Relaxed structures: TiFe2Al

Films of TiFe2Al with (110) faces were cut to different thicknesses. Each has the bulk's composition, and bare surfaces. The in-plane lattice was held at the bulk's, and all atoms relaxed.

The (110) surface of TiFe2Al (Fm-3m), 4.1 Å film, spin-polarized, relaxed in PBEsol (doubtful):
8
Lattice="4.072 0 0 0 5.7587 0 0 0 15.036" pbc="T T F"
Al 2.036 0 6.259
Ti 2.036 2.879 6.387
Fe 0 1.273 6.758
Fe 0 4.485 6.758
Fe 2.036 1.606 8.278
Fe 2.036 4.153 8.278
Ti 0 0 8.649
Al 0 2.879 8.777

The (110) surface of TiFe2Al (Fm-3m), 4.1 Å film, spin-polarized, relaxed in r2SCAN (doubtful):
8
Lattice="4.0951 0 0 0 5.7914 0 0 0 15.036" pbc="T T F"
Al 2.048 0 6.212
Ti 2.048 2.896 6.249
Fe 0 1.278 6.762
Fe 0 4.513 6.762
Fe 2.048 1.618 8.274
Fe 2.048 4.174 8.274
Ti 0 0 8.787
Al 0 2.896 8.824

The (110) surface of TiFe2Al (Fm-3m), 6.1 Å film, spin-polarized, relaxed in PBEsol:
12
Lattice="4.072 0 0 0 5.7587 0 0 0 17.072" pbc="T T F"
Al 2.036 0 6.376
Ti 2.036 2.879 6.52
Fe 0 1.375 6.58
Fe 0 4.384 6.58
Ti 0 0 8.536
Fe 2.036 1.454 8.536
Al 0 2.879 8.536
Fe 2.036 4.305 8.536
Fe 0 1.375 10.492
Fe 0 4.384 10.492
Ti 2.036 2.879 10.552
Al 2.036 0 10.696

The (110) surface of TiFe2Al (Fm-3m), 6.1 Å film, spin-polarized, relaxed in r2SCAN (doubtful):
12
Lattice="4.0951 0 0 0 5.7914 0 0 0 17.072" pbc="T T F"
Al 2.048 0 6.359
Ti 2.048 2.896 6.403
Fe 0 1.404 6.481
Fe 0 4.387 6.481
Ti 0 0 8.536
Fe 2.048 1.468 8.536
Al 0 2.896 8.536
Fe 2.048 4.323 8.536
Fe 0 1.404 10.591
Fe 0 4.387 10.591
Al 2.048 0 10.713
Ti 2.048 2.896 10.669

The (110) surface of TiFe2Al (Fm-3m), 8.1 Å film, spin-polarized, relaxed in PBEsol:
16
Lattice="4.072 0 0 0 5.7587 0 0 0 19.108" pbc="T T F"
Al 2.036 0 6.366
Ti 2.036 2.879 6.505
Fe 0 1.386 6.597
Fe 0 4.373 6.597
Fe 2.036 1.452 8.483
Fe 2.036 4.307 8.483
Ti 0 0 8.573
Al 0 2.879 8.576
Al 2.036 0 10.532
Ti 2.036 2.879 10.535
Fe 0 1.427 10.625
Fe 0 4.331 10.625
Fe 2.036 1.493 12.511
Fe 2.036 4.265 12.511
Ti 0 0 12.603
Al 0 2.879 12.742

The (110) surface of TiFe2Al (Fm-3m), 8.1 Å film, spin-polarized, relaxed in r2SCAN (doubtful):
16
Lattice="4.0951 0 0 0 5.7914 0 0 0 19.108" pbc="T T F"
Al 2.048 0 6.379
Ti 2.048 2.896 6.443
Fe 0 1.426 6.509
Fe 0 4.366 6.509
Fe 2.048 1.457 8.469
Fe 2.048 4.334 8.469
Ti 0 0 8.571
Al 0 2.896 8.589
Al 2.048 0 10.519
Ti 2.048 2.896 10.537
Fe 0 1.439 10.639
Fe 0 4.353 10.639
Fe 2.048 1.47 12.6
Fe 2.048 4.321 12.6
Ti 0 0 12.665
Al 0 2.896 12.729
